Relaxed structures: In4P3As

Biaxial strain was applied to In4P3As in the (10-10) plane. Positive strain is tensile. Indices refer to the conventional cell of the ordered crystal (R-3m). On the cubic axes of the simpler crystal in which P and As aren't told apart, (10-10) is of the type {211}. The atoms and the rest of the lattice relaxed, so that the only stress is the imposed one.

In4P3As (R-3m), relaxed in PBE (SIESTA):
{"group": "R-3m", "cell": {"a": 3.974, "c": 39.157}, "sites": [["As", "3a", 0, 0, 0], ["In", "6c", 0, 0, 0.1263], ["In", "6c", 0, 0, 0.3785], ["P", "3b", 0, 0, 0.5], ["P", "6c", 0, 0, 0.2488]]}

In4P3As (R-3m), -0.8% biaxial strain in the (10-10) plane, relaxed in PBEsol (VASP):
{"group": "C2/m", "cell": {"a": 6.791, "b": 3.86, "c": 12.866, "beta": 100.42}, "sites": [["As", "2a", 0, 0, 0], ["In", "4i", 0.1224, 0.5, 0.8654], ["In", "4i", 0.1261, 0, 0.3786], ["P", "2d", 0, 0.5, 0.5], ["P", "4i", 0.2491, 0.5, 0.2536]]}

In4P3As (R-3m), -0.8% biaxial strain in the (10-10) plane, relaxed in PBE (SIESTA):
{"group": "C2/m", "cell": {"a": 6.935, "b": 3.942, "c": 13.162, "beta": 100.37}, "sites": [["As", "2a", 0, 0, 0], ["In", "4i", 0.1226, 0.5, 0.8648], ["In", "4i", 0.1263, 0, 0.3788], ["P", "2d", 0, 0.5, 0.5], ["P", "4i", 0.2478, 0.5, 0.2535]]}

In4P3As (R-3m), -1.6% biaxial strain in the (10-10) plane, relaxed in PBEsol (VASP):
{"group": "C2/m", "cell": {"a": 6.843, "b": 3.829, "c": 12.78, "beta": 100.85}, "sites": [["As", "2a", 0, 0, 0], ["In", "4i", 0.1232, 0.5, 0.8656], ["In", "4i", 0.126, 0, 0.3785], ["P", "2d", 0, 0.5, 0.5], ["P", "4i", 0.2472, 0.5, 0.2535]]}

In4P3As (R-3m), -1.6% biaxial strain in the (10-10) plane, relaxed in PBE (SIESTA):
{"group": "C2/m", "cell": {"a": 6.988, "b": 3.911, "c": 13.072, "beta": 100.75}, "sites": [["As", "2a", 0, 0, 0], ["In", "4i", 0.1236, 0.5, 0.8651], ["In", "4i", 0.1262, 0, 0.3787], ["P", "2d", 0, 0.5, 0.5], ["P", "4i", 0.2448, 0.5, 0.2534]]}

In4P3As (R-3m), -2.4% biaxial strain in the (10-10) plane, relaxed in PBEsol (VASP):
{"group": "C2/m", "cell": {"a": 6.896, "b": 3.798, "c": 12.694, "beta": 101.27}, "sites": [["As", "2a", 0, 0, 0], ["In", "4i", 0.1241, 0.5, 0.8658], ["In", "4i", 0.1258, 0, 0.3784], ["P", "2d", 0, 0.5, 0.5], ["P", "4i", 0.2454, 0.5, 0.2534]]}

In4P3As (R-3m), -2.4% biaxial strain in the (10-10) plane, relaxed in PBE (SIESTA):
{"group": "C2/m", "cell": {"a": 7.047, "b": 3.879, "c": 12.981, "beta": 101.12}, "sites": [["As", "2a", 0, 0, 0], ["In", "4i", 0.1251, 0.5, 0.8652], ["In", "4i", 0.1265, 0, 0.3787], ["P", "2d", 0, 0.5, 0.5], ["P", "4i", 0.2403, 0.5, 0.2531]]}

In4P3As (R-3m), -2.4% biaxial strain in the (10-10) plane, other dimensions held, relaxed in PBEsol (VASP):
{"group": "C2/m", "cell": {"a": 6.74, "b": 3.798, "c": 12.651, "beta": 100.23}, "sites": [["As", "2a", 0, 0, 0], ["In", "4i", 0.1227, 0.5, 0.8659], ["In", "4i", 0.126, 0, 0.3784], ["P", "2d", 0, 0.5, 0.5], ["P", "4i", 0.2486, 0.5, 0.2536]]}

In4P3As (R-3m), -2.4% biaxial strain in the (10-10) plane, other dimensions held, relaxed in PBE (SIESTA):
{"group": "C2/m", "cell": {"a": 6.884, "b": 3.879, "c": 12.943, "beta": 100.21}, "sites": [["As", "2a", 0, 0, 0], ["In", "4i", 0.1229, 0.5, 0.8653], ["In", "4i", 0.1261, 0, 0.3786], ["P", "2d", 0, 0.5, 0.5], ["P", "4i", 0.2474, 0.5, 0.2535]]}
